Crystal record: AuNiB (Pmn21)

AuNiB was derived from PdNiB (Pmn21; itself made from Pd2B by substitution) by replacing Pd by Au.

PBE: plane-wave DFT (GPAW), gave the structure
SevenNet-l3i5: machine-learned potential, relaxed for itself
PBEsol: plane-wave DFT (VASP), relaxed for itself

Computing times, on virtual CPUs of a shared server
Method | k-points | One run
PBE (GPAW) | 13×9×8 | 2.5 min on 4 CPUs
PBEsol (VASP) | 13×9×8 | not given
r2SCAN (VASP) | 13×9×8 | not given
SevenNet-l3i5 | n/a | under 1 s on 1 CPU
One run is the wall time to compute the 6-atom cell from scratch, at fixed geometry with those k-points, plus any analysis of its bands, orbitals and charges, which differs between methods.

The cell's proportions changed by 30% as it relaxed. The density of states is a broadened average over interpolated bands, and can be 20% or more from the value at the Fermi level itself. The properties listed below are for a state with no moment on Ni.

Property | PBE | SevenNet-l3i5 | PBEsol
Formation energy (eV/atom) | 0.177 | 0.105 | 0.126
Volume per atom (Å³) | 12.28 | 12.22 | 11.66
Bulk modulus (GPa) | n/a | 179 | n/a
Density of states at E_F (states/eV per atom) | 0.19 | n/a | 0.18
Highest phonon at Γ (cm⁻¹) | n/a | 596 | n/a

It has no band gap in PBE.

At 0 K, local-orbital WC in the program SIESTA finds no imaginary vibration at the zone centre. In PBE it is unstable against its elements.

The crystal is orthorhombic (Pmn21). Its primitive cell in JSON:
{"lattice_angstrom": [[3.319, 0.0, 0.0], [0.0, 3.9495, 0.0], [0.0, 0.0, 5.6188]], "species": ["B", "B", "Ni", "Ni", "Au", "Au"], "fractional": [[0.5, 0.1796, 0.497], [0.0, 0.8204, 0.997], [0.5, 0.985, 0.8311], [0.0, 0.015, 0.3311], [0.5, 0.5112, 0.172], [0.0, 0.4888, 0.672]]}